Relaxed structures: TlGeVCl6

The amount of Cd in TlGeVCl6 was varied, by putting it in place of one Tl atom in cells of 54 and 36 atoms. In each cell the atoms and the lattice relaxed.

TlGeVCl6 (P312), spin-polarized, relaxed in r2SCAN:
{"group": "P312", "cell": {"a": 6.527, "c": 6.99}, "sites": [["Cl", "6l", 0.3124, 0.0226, 0.6979], ["Ge", "1f", "2/3", "1/3", 0.5], ["Tl", "1c", "1/3", "2/3", 0], ["V", "1b", 0, 0, 0.5]]}

Cd substituting for Tl in TlGeVCl6 (P312), 16.7% Cd, spin-polarized, relaxed in PBEsol:
{"group": "R32", "cell": {"a": 11.365, "c": 38.309}, "sites": [["Cd", "3a", 0, 0, 0], ["Cl", "18f", 0.078, 0.5639, 0.0436], ["Cl", "18f", 0.0787, 0.5437, 0.5495], ["Cl", "18f", 0.0792, 0.5572, 0.2179], ["Cl", "18f", 0.0852, 0.549, 0.378], ["Cl", "18f", 0.0872, 0.5569, 0.885], ["Cl", "18f", 0.0946, 0.8746, 0.0436], ["Ge", "18f", 0, 0.3376, 0.0801], ["Tl", "3b", 0, 0, 0.5], ["Tl", "6c", 0, 0, 0.1664], ["Tl", "6c", 0, 0, 0.3352], ["V", "18f", 0.003, 0.6592, 0.5869]]}

Cd substituting for Tl in TlGeVCl6 (P312), 16.7% Cd, spin-polarized, relaxed in r2SCAN:
{"group": "R32", "cell": {"a": 11.567, "c": 38.635}, "sites": [["Cd", "3a", 0, 0, 0], ["Cl", "18f", 0.0696, 0.5602, 0.2157], ["Cl", "18f", 0.0698, 0.5328, 0.5486], ["Cl", "18f", 0.0767, 0.5739, 0.0427], ["Cl", "18f", 0.0843, 0.5442, 0.378], ["Cl", "18f", 0.0887, 0.8776, 0.0442], ["Cl", "18f", 0.0926, 0.5554, 0.8857], ["Ge", "18f", 0.0023, 0.3299, 0.253], ["Tl", "3b", 0, 0, 0.5], ["Tl", "6c", 0, 0, 0.1661], ["Tl", "6c", 0, 0, 0.3358], ["V", "18f", 0.0033, 0.6569, 0.5867]]}
